Relaxed structures: Nb4AlC3

The amount of Mo in Nb4AlC3 was varied, by putting it in place of one Nb atom (3-fold site) in cells of 48 and 16 atoms. In each cell the atoms and the lattice relaxed.

Mo substituting for Nb (3-fold site) in Nb4AlC3 (P63/mmc), 4.17% Mo, relaxed in r2SCAN:
{"group": "P31m", "cell": {"a": 5.441, "c": 24.194}, "sites": [["Al", "3c", 0, 0.3337, 0.2498], ["Al", "3c", 0, 0.689, 0.7513], ["C", "1a", 0, 0, 0.5005], ["C", "1a", 0, 0, 0.9986], ["C", "2b", "1/3", "2/3", 0.5007], ["C", "2b", "1/3", "2/3", 0.9989], ["C", "3c", 0, 0.3357, 0.6094], ["C", "3c", 0, 0.3358, 0.8903], ["C", "3c", 0, 0.6667, 0.392], ["C", "3c", 0, 0.6668, 0.1076], ["Mo", "1a", 0, 0, 0.8461], ["Nb", "1a", 0, 0, 0.1566], ["Nb", "1a", 0, 0, 0.343], ["Nb", "1a", 0, 0, 0.6566], ["Nb", "2b", "1/3", "2/3", 0.1564], ["Nb", "2b", "1/3", "2/3", 0.3431], ["Nb", "2b", "1/3", "2/3", 0.659], ["Nb", "2b", "1/3", "2/3", 0.8416], ["Nb", "3c", 0, 0.3331, 0.4454], ["Nb", "3c", 0, 0.3331, 0.0544], ["Nb", "3c", 0, 0.6659, 0.5559], ["Nb", "3c", 0, 0.6662, 0.9436]]}

Mo substituting for Nb (3-fold site) in Nb4AlC3 (P63/mmc), 4.17% Mo, relaxed in PBEsol:
{"group": "P31m", "cell": {"a": 5.405, "c": 24.055}, "sites": [["Al", "3c", 0, 0.3333, 0.2498], ["Al", "3c", 0, 0.6847, 0.7513], ["C", "1a", 0, 0, 0.5005], ["C", "1a", 0, 0, 0.9987], ["C", "2b", "1/3", "2/3", 0.5006], ["C", "2b", "1/3", "2/3", 0.999], ["C", "3c", 0, 0.3348, 0.8904], ["C", "3c", 0, 0.3351, 0.6092], ["C", "3c", 0, 0.6667, 0.1077], ["C", "3c", 0, 0.6667, 0.392], ["Mo", "1a", 0, 0, 0.8458], ["Nb", "1a", 0, 0, 0.1564], ["Nb", "1a", 0, 0, 0.3432], ["Nb", "1a", 0, 0, 0.6567], ["Nb", "2b", "1/3", "2/3", 0.1563], ["Nb", "2b", "1/3", "2/3", 0.3433], ["Nb", "2b", "1/3", "2/3", 0.6586], ["Nb", "2b", "1/3", "2/3", 0.842], ["Nb", "3c", 0, 0.3332, 0.4454], ["Nb", "3c", 0, 0.3332, 0.0544], ["Nb", "3c", 0, 0.6662, 0.5558], ["Nb", "3c", 0, 0.6663, 0.9438]]}

Mo substituting for Nb (3-fold site) in Nb4AlC3 (P63/mmc), 4.17% Mo, relaxed in HSE06:
{"group": "P31m", "cell": {"a": 5.409, "c": 24.08}, "sites": [["Al", "3c", 0, 0.334, 0.2498], ["Al", "3c", 0, 0.6891, 0.7513], ["C", "1a", 0, 0, 0.5005], ["C", "1a", 0, 0, 0.9986], ["C", "2b", "1/3", "2/3", 0.5007], ["C", "2b", "1/3", "2/3", 0.999], ["C", "3c", 0, 0.3357, 0.6091], ["C", "3c", 0, 0.3361, 0.8906], ["C", "3c", 0, 0.6668, 0.3922], ["C", "3c", 0, 0.6669, 0.1073], ["Mo", "1a", 0, 0, 0.8467], ["Nb", "1a", 0, 0, 0.1562], ["Nb", "1a", 0, 0, 0.3434], ["Nb", "1a", 0, 0, 0.6563], ["Nb", "2b", "1/3", "2/3", 0.156], ["Nb", "2b", "1/3", "2/3", 0.3436], ["Nb", "2b", "1/3", "2/3", 0.6586], ["Nb", "2b", "1/3", "2/3", 0.8419], ["Nb", "3c", 0, 0.333, 0.0544], ["Nb", "3c", 0, 0.333, 0.4454], ["Nb", "3c", 0, 0.6659, 0.5559], ["Nb", "3c", 0, 0.666, 0.9436]]}

Mo substituting for Nb (3-fold site) in Nb4AlC3 (P63/mmc), 12.5% Mo, relaxed in r2SCAN:
16
Lattice="3.137 0 0 -1.5685 2.7168 0 0 0 24.1109" pbc="T T T"
C 0 0 0.065
Nb 0 1.811 1.403
C 1.569 0.906 2.705
Mo 0 0 3.754
Al 0 1.811 5.931
Nb 0 0 8.205
C 1.569 0.906 9.388
Nb 0 1.811 10.684
C 0 0 12.023
Nb 1.569 0.906 13.359
C 0 1.811 14.654
Nb 0 0 15.839
Al 1.569 0.906 18.098
Nb 0 0 20.358
C 0 1.811 21.541
Nb 1.569 0.906 22.825

Mo substituting for Nb (3-fold site) in Nb4AlC3 (P63/mmc), 12.5% Mo, relaxed in PBEsol:
16
Lattice="3.1161 0 0 -1.558 2.6986 0 0 0 23.9717" pbc="T T T"
C 0 0 0.063
Nb 0 1.799 1.389
C 1.558 0.9 2.687
Mo 0 0 3.733
Al 0 1.799 5.9
Nb 0 0 8.162
C 1.558 0.9 9.335
Nb 0 1.799 10.625
C 0 0 11.954
Nb 1.558 0.9 13.28
C 0 1.799 14.568
Nb 0 0 15.743
Al 1.558 0.9 17.993
Nb 0 0 20.243
C 0 1.799 21.416
Nb 1.558 0.9 22.695

Mo substituting for Nb (3-fold site) in Nb4AlC3 (P63/mmc), 12.5% Mo, relaxed in HSE06:
16
Lattice="3.1196 0 0 -1.5598 2.7017 0 0 0 23.9767" pbc="T T T"
C 0 0 0.07
Nb 0 1.801 1.401
C 1.56 0.901 2.691
Mo 0 0 3.728
Al 0 1.801 5.888
Nb 0 0 8.165
C 1.56 0.901 9.339
Nb 0 1.801 10.623
C 0 0 11.954
Nb 1.56 0.901 13.281
C 0 1.801 14.565
Nb 0 0 15.739
Al 1.56 0.901 17.997
Nb 0 0 20.254
C 0 1.801 21.429
Nb 1.56 0.901 22.702
